Crystal record: NbWCr2N2 (P4/nmm)

The starting structure is that of NbCrN (P4/nmm), with 1/2 of the Nb replaced by W in one ordered arrangement.

The geometry is from PBE (420 eV cutoff) under symmetry constraints. Single-point runs followed with r2SCAN. Values from the machine-learned potential MACE-MPA-0 follow a separate relaxation.

Computing times, on virtual CPUs of a shared Intel Xeon (Granite Rapids) server
Method | k-points | One run
PBE | 12×12×3 | 43 s on 2 CPUs
r2SCAN | 12×12×3 | 64 s on 1 CPU
MACE-MPA-0 | n/a | under 1 s on 1 CPU
One run is the wall time to compute the 12-atom cell from scratch, at fixed geometry with those k-points, plus any analysis of its bands, orbitals and charges, which differs between methods.

The density of states is a broadened average over interpolated bands, and can be 20% or more from the value at the Fermi level itself. The properties listed below are for a state with no moment on Cr.

The crystal is tetragonal (P4/nmm). Its primitive cell in extended XYZ format, in Å:
12
Lattice="2.9978 0 0 0 2.9978 0 0 0 14.6746" pbc="T T T"
N 0 1.499 11.959
N 1.499 0 2.715
N 0 1.499 4.679
N 1.499 0 9.996
Cr 0 1.499 14.03
Cr 1.499 0 0.644
Cr 0 1.499 6.658
Cr 1.499 0 8.017
Nb 1.499 0 12.301
Nb 0 1.499 2.374
W 1.499 0 4.99
W 0 1.499 9.685

Property | Method and value
Formation energy (eV/atom) | PBE gives −0.450, MACE-MPA-0 gives −0.507
Volume per atom (Å³) | PBE gives 10.99, MACE-MPA-0 gives 10.98
Bulk modulus (GPa) | PBE gives 300, MACE-MPA-0 gives 273
Density of states within 0.4 eV of E_F (states/eV per atom) | PBE gives 0.44, r2SCAN gives 0.39
Shear modulus (GPa) | PBE gives 134, MACE-MPA-0 gives 100
Debye temperature from elasticity (K) | PBE gives 541, MACE-MPA-0 gives 468
Highest phonon at Γ (cm⁻¹) | PBE gives 566, MACE-MPA-0 gives 560

It has no band gap in PBE, and the states at the Fermi level are mainly Cr d and W d.

At 0 K, PBE finds no imaginary vibration at the zone centre.